Computed properties of Ag2HgSnS2Te2 (Fmm2)

The starting structure is a calculated one from the Open Quantum Materials Database.

Method
Structure relaxed by r2SCAN in the program VASP. Also run on that structure: the hybrid HSE06 (VASP). Relaxed separately: PBEsol (VASP) and the machine-learned potential PET-MAD-S 1.6.

Computing times, on virtual CPUs of a shared Intel Xeon server
Method | k-points | One run
r2SCAN (VASP) | 7×7×7 | not given
r2SCAN (GPAW) | 7×7×7 | 6.2 min on 8 CPUs
PBEsol (VASP) | 7×7×7 | not given
SCAN (GPAW) | 7×7×7 | 8.2 min on 6 CPUs
TASK (VASP) | 7×7×7 | not given
HSE06 (VASP) | 4×4×4 | not given
PET-MAD-S 1.6 | n/a | under 1 s on 1 CPU
One run is the wall time to compute the 8-atom cell from scratch, at fixed geometry with those k-points, plus any analysis of its bands, orbitals and charges, which differs between methods.

Spin-orbit coupling is left out of the properties listed below, though the crystal holds Hg and Te. The formation energy's elemental references include the S8 molecule.

Properties
Property | Method and value
Band gap (eV) | r2SCAN gives 0.00, HSE06 gives 0.34, PBEsol gives 0.00
Formation energy (eV/atom) | r2SCAN gives −0.215, PBEsol gives −0.141, PET-MAD-S 1.6 gives −0.227
Volume per atom (Å³) | r2SCAN gives 29.15, PBEsol gives 28.16, PET-MAD-S 1.6 gives 29.11
Bulk modulus (GPa) | PET-MAD-S 1.6 gives 45

It has no band gap in r2SCAN.

Stability
At 0 K, PET-MAD-S 1.6 finds no imaginary vibration in a supercell of 64 atoms.

Structure
The crystal is orthorhombic (Fmm2). Its primitive cell in POSCAR format:
Ag2HgSnS2Te2
1.0
0 4.4512 6.1579
4.2535 0 6.1579
4.2535 4.4512 0
S Ag Sn Te Hg
2 2 1 2 1
Direct
0.6363 0.1645 0.3637
0.1645 0.6363 0.8355
0.4983 0.4983 0.0017
0.9983 0.9983 0.5017
0.2854 0.2854 0.7146
0.3893 0.9035 0.0965
0.9035 0.3893 0.6107
0.7766 0.7766 0.2234

Ag has 2 S at 2.53 and 2 Te at 2.80 Å; Sn has 2 S at 2.46 and 2 Te at 2.76 Å; Hg has 2 S at 2.72 and 2 Te at 2.79 Å.